Computed properties of Ca2CrO3I (P4/nmm)

Ca2CrO3I was modelled from Ca2FeO3Br (P4/nmm) by replacing Fe by Cr, then replacing Br by I.

How was it computed?
Structure relaxed by rVV10 in the program VASP. Also run on that structure: the hybrid HSE06+D3(BJ) (our DFT code) and local-orbital LDA+U (SIESTA; U = 3 eV on Cr 3d).

Computing times, on virtual CPUs of a shared AMD EPYC server
Method | k-points | One run
rVV10 (VASP) | 6×6×2 | not given
LDA+U (SIESTA) | 6×6×2 | not given
r2SCAN+rVV10 (our DFT code) | 6×6×2 | 62 s on 1 CPU
MGGAC (VASP) | 6×6×2 | not given
HSE06+D3(BJ) (our DFT code) | 5×5×2 | 2.4 min on 4 CPUs
HSE12 (our DFT code) | 5×5×2 | 2.6 min on 4 CPUs
PBEsol+DMFT (w2dynamics) | 10×10×2 | not given
One run is the wall time to compute the 14-atom cell from scratch, at fixed geometry with those k-points, plus any analysis of its bands, orbitals and charges, which differs between methods. Semilocal runs correct the energies, forces and stresses of HSE06+D3(BJ) (our DFT code) and HSE12 (our DFT code) for a coarse k-mesh, and a single run's time leaves them out. DMFT's k-points and times are for primitive cells, which can have fewer atoms, and one run covers its bands and all the iterations of its loop.

Spin-orbit coupling is left out of the properties listed below, though the crystal holds I. The formation energy's elemental references include the I2 molecule. The HSE06+D3(BJ) k-mesh is coarse, which can put its gap about 0.05 eV off. The spins were started parallel, and another order may lie lower. The geometry comes from the rVV10 functional, which tends to make lattice constants too large, by up to about 3%.

Where are the atoms?
{"space_group": "P4/nmm (No. 129, origin choice 1)", "abc_angstrom": [3.907, 3.907, 15.694], "angles": [90, 90, 90], "sites": [["O", "2c", 0, 0.5, 0.0606], ["O", "4f", 0, 0, 0.1981], ["Ca", "2c", 0.5, 0, 0.0812], ["Ca", "2c", 0.5, 0, 0.2899], ["Cr", "2c", 0, 0.5, 0.1806], ["I", "2c", 0, 0.5, 0.398]]}

What does the calculation predict?
Property | Method and value
Band gap (eV) | rVV10 gives 0.85, HSE06+D3(BJ) gives 3.59, LDA+U gives 1.61
Formation energy (eV/atom) | rVV10 gives −2.549
Spin moment per atom (μB) | rVV10 gives 0.43, HSE06+D3(BJ) gives 0.43, LDA+U gives 0.43
Volume per atom (Å³) | rVV10 gives 17.11

In rVV10 the valence edge is mainly Cr d. LDA in our DFT code disagrees on the volume per atom, giving 15.64 Å³. Dynamical mean-field theory (PBEsol+DMFT in w2dynamics; U = 5.7 eV and J = 0.7 eV on Cr d; a static U of 3 eV on I p and 8 eV on O p) describes the paramagnet at 600 K. Such results depend on U and J, and a gap is typically 0.6 eV off. The paramagnet is an insulator, whose states are 74% Cr d just below the gap and 74% just above. It has a gap of about 2.0 eV and unscreened d moments of up to 2.9 μB.

What is known of its stability?
At 0 K, rVV10 in our DFT code finds it unstable, with imaginary vibration at the zone centre (down to 61i cm⁻¹), though r2SCAN+rVV10 in our DFT code finds no imaginary vibration at the zone centre.